Relaxed structures: Ti7Bi

In Ti7Bi, one Ti atom in 28 (next to 4 Bi and 8 Ti) was replaced by Sc, Mn or Nb. All runs used one cell of 32 atoms, in which the atoms and the lattice relaxed.

Sc substituting for Ti (next to 4 Bi and 8 Ti) in Ti7Bi (I4/mmm), 1 in 28, relaxed in r2SCAN:
{"group": "C2/m", "cell": {"a": 11.567, "b": 11.567, "c": 9.231, "beta": 108.25}, "sites": [["Bi", "4g", 0, 0.2525, 0], ["Bi", "4i", 0.2475, 0.5, 0.0002], ["Sc", "2a", 0, 0, 0], ["Ti", "2b", 0, 0.5, 0], ["Ti", "4e", 0.25, 0.25, 0], ["Ti", "4i", 0.1255, 0.5, 0.5036], ["Ti", "4i", 0.1262, 0, 0.5032], ["Ti", "8j", 0.0586, 0.3751, 0.7341], ["Ti", "8j", 0.0589, 0.1264, 0.7302], ["Ti", "8j", 0.1239, 0.2504, 0.4954], ["Ti", "8j", 0.1915, 0.375, 0.2661], ["Ti", "8j", 0.1939, 0.1263, 0.2695]]}

Sc substituting for Ti (next to 4 Bi and 8 Ti) in Ti7Bi (I4/mmm), 1 in 28, relaxed in PBEsol (doubtful: it relaxed to a cell whose proportions differ from the given one's by over 8%):
{"group": "C2/m", "cell": {"a": 11.473, "b": 11.474, "c": 9.087, "beta": 108.39}, "sites": [["Bi", "4g", 0, 0.2526, 0], ["Bi", "4i", 0.2474, 0.5, 0.0001], ["Sc", "2a", 0, 0, 0], ["Ti", "2b", 0, 0.5, 0], ["Ti", "4e", 0.25, 0.25, 0], ["Ti", "4i", 0.1253, 0.5, 0.502], ["Ti", "4i", 0.1257, 0, 0.5019], ["Ti", "8j", 0.0582, 0.3753, 0.7331], ["Ti", "8j", 0.0588, 0.1264, 0.7298], ["Ti", "8j", 0.1242, 0.2502, 0.4967], ["Ti", "8j", 0.1915, 0.3751, 0.2669], ["Ti", "8j", 0.194, 0.1262, 0.2701]]}

Mn substituting for Ti (next to 4 Bi and 8 Ti) in Ti7Bi (I4/mmm), 1 in 28, spin-polarized, relaxed in r2SCAN:
{"group": "C2/m", "cell": {"a": 11.576, "b": 11.577, "c": 9.151, "beta": 108.45}, "sites": [["Bi", "4g", 0, 0.2483, 0], ["Bi", "4i", 0.2484, 0, 0.0002], ["Mn", "2a", 0, 0, 0], ["Ti", "2b", 0, 0.5, 0], ["Ti", "4e", 0.25, 0.25, 0], ["Ti", "4i", 0.1252, 0.5, 0.5008], ["Ti", "4i", 0.1261, 0, 0.5043], ["Ti", "8j", 0.0573, 0.1242, 0.7337], ["Ti", "8j", 0.0589, 0.3748, 0.7338], ["Ti", "8j", 0.1247, 0.25, 0.4987], ["Ti", "8j", 0.1908, 0.1239, 0.267], ["Ti", "8j", 0.1915, 0.3745, 0.2655]]}

Mn substituting for Ti (next to 4 Bi and 8 Ti) in Ti7Bi (I4/mmm), 1 in 28, spin-polarized, relaxed in PBEsol (doubtful: it relaxed to a cell whose proportions differ from the given one's by over 8%):
{"group": "C2/m", "cell": {"a": 11.433, "b": 11.431, "c": 9.018, "beta": 108.48}, "sites": [["Bi", "4g", 0, 0.2472, 0], ["Bi", "4i", 0.2472, 0, 0], ["Mn", "2a", 0, 0, 0], ["Ti", "2b", 0, 0.5, 0], ["Ti", "4e", 0.25, 0.25, 0], ["Ti", "4i", 0.125, 0.5, 0.5009], ["Ti", "4i", 0.1263, 0, 0.5047], ["Ti", "8j", 0.0578, 0.1246, 0.7347], ["Ti", "8j", 0.0598, 0.3743, 0.7352], ["Ti", "8j", 0.1246, 0.2502, 0.4985], ["Ti", "8j", 0.1909, 0.1242, 0.2659], ["Ti", "8j", 0.1916, 0.3739, 0.2643]]}

Nb substituting for Ti (next to 4 Bi and 8 Ti) in Ti7Bi (I4/mmm), 1 in 28, relaxed in r2SCAN:
{"group": "C2/m", "cell": {"a": 11.564, "b": 11.564, "c": 9.157, "beta": 108.41}, "sites": [["Bi", "4g", 0, 0.253, 0], ["Bi", "4i", 0.2469, 0.5, 0.9997], ["Nb", "2a", 0, 0, 0], ["Ti", "2b", 0, 0.5, 0], ["Ti", "4e", 0.25, 0.25, 0], ["Ti", "4i", 0.1251, 0, 0.5014], ["Ti", "4i", 0.1265, 0.5, 0.5048], ["Ti", "8j", 0.0582, 0.3748, 0.7335], ["Ti", "8j", 0.0602, 0.1255, 0.7362], ["Ti", "8j", 0.1242, 0.2497, 0.4969], ["Ti", "8j", 0.1915, 0.1261, 0.2634], ["Ti", "8j", 0.192, 0.3753, 0.2669]]}

Nb substituting for Ti (next to 4 Bi and 8 Ti) in Ti7Bi (I4/mmm), 1 in 28, relaxed in PBEsol (doubtful: it relaxed to a cell whose proportions differ from the given one's by over 8%):
{"group": "C2/m", "cell": {"a": 11.479, "b": 11.479, "c": 9.0, "beta": 108.6}, "sites": [["Bi", "4g", 0, 0.2531, 0], ["Bi", "4i", 0.2469, 0.5, 0.9997], ["Nb", "2a", 0, 0, 0], ["Ti", "2b", 0, 0.5, 0], ["Ti", "4e", 0.25, 0.25, 0], ["Ti", "4i", 0.1244, 0, 0.4988], ["Ti", "4i", 0.1262, 0.5, 0.5036], ["Ti", "8j", 0.0579, 0.3748, 0.7323], ["Ti", "8j", 0.0605, 0.1258, 0.7358], ["Ti", "8j", 0.1246, 0.2496, 0.4981], ["Ti", "8j", 0.1918, 0.1264, 0.2636], ["Ti", "8j", 0.1925, 0.3754, 0.2683]]}
